YClIBr (C2)

YClIBr was built from YClBr2 (C2/m) by replacing 50% of the Br by I in an ordered pattern.

How was it computed?
The geometry is from HSE06+D3 (VASP, 450 eV cutoff) under symmetry constraints. Values from r2SCAN+D3(BJ) (our DFT code) and the machine-learned potential PET-OMat-S+D3(BJ) follow a separate relaxation.

Computing times, on virtual CPUs of a shared AMD EPYC server
Method | k-points | One run
HSE06+D3 (VASP) | 2×2×2 | not given
r2SCAN+D3(BJ) (our DFT code) | 5×5×4 | 88 s on 1 CPU
mBEEF (VASP) | 5×5×4 | not given
SCAN (VASP) | 5×5×4 | not given
HISS (our DFT code) | 3×3×2 | 80 s on 1 CPU
PET-OMat-S+D3(BJ) | n/a | under 1 s on 1 CPU
One run is the wall time to compute the 8-atom cell from scratch, at fixed geometry with those k-points, plus any analysis of its bands, orbitals and charges, which differs between methods. Semilocal runs correct the energies, forces and stresses of HSE06+D3 (VASP) for a coarse k-mesh, and a single run's time leaves them out.

Spin-orbit coupling is left out of the properties listed below, though the crystal holds I. The formation energy's elemental references include the Br2 molecule and the I2 molecule. HSE06+D3 (VASP): In tests on layered crystals, this functional mostly had a layer's own lattice within 1%, but put the layers 2 to 3% too far apart. The HSE06+D3 k-mesh is coarse, which can put its gap about 0.1 eV off.

Where are the atoms?
data_YClIBr
_symmetry_space_group_name_H-M 'C2'
_symmetry_Int_Tables_number 5
_cell_length_a 7.343
_cell_length_b 12.214
_cell_length_c 7.229
_cell_angle_alpha 90
_cell_angle_beta 105.41
_cell_angle_gamma 90
loop_
_atom_site_label
_atom_site_fract_x
_atom_site_fract_y
_atom_site_fract_z
Cl1 0.1821 0.0024 0.2097
I1 0.2596 0.1717 0.7385
Br1 0.2395 0.3233 0.2192
Y1 0 0.1656 0
Y2 0 0.8396 0

What does the calculation predict?
Property | HSE06+D3 | r2SCAN+D3(BJ) | PET-OMat-S+D3(BJ)
Band gap (eV) | 4.38 | 3.54 | n/a
Formation energy (eV/atom) | n/a | −2.314 | −2.175
Volume per atom (Å³) | 39.07 | 37.51 | 36.58
Bulk modulus (GPa) | n/a | n/a | 10

In HSE06+D3 the gap is indirect; the valence edge is mainly I p; the conduction edge is mainly Y d. Local-orbital LDA in the program SIESTA disagrees on the volume per atom, giving 33.44 Å³.

What is known of its stability?
At 0 K, HSE06+D3 finds no imaginary vibration at the zone centre.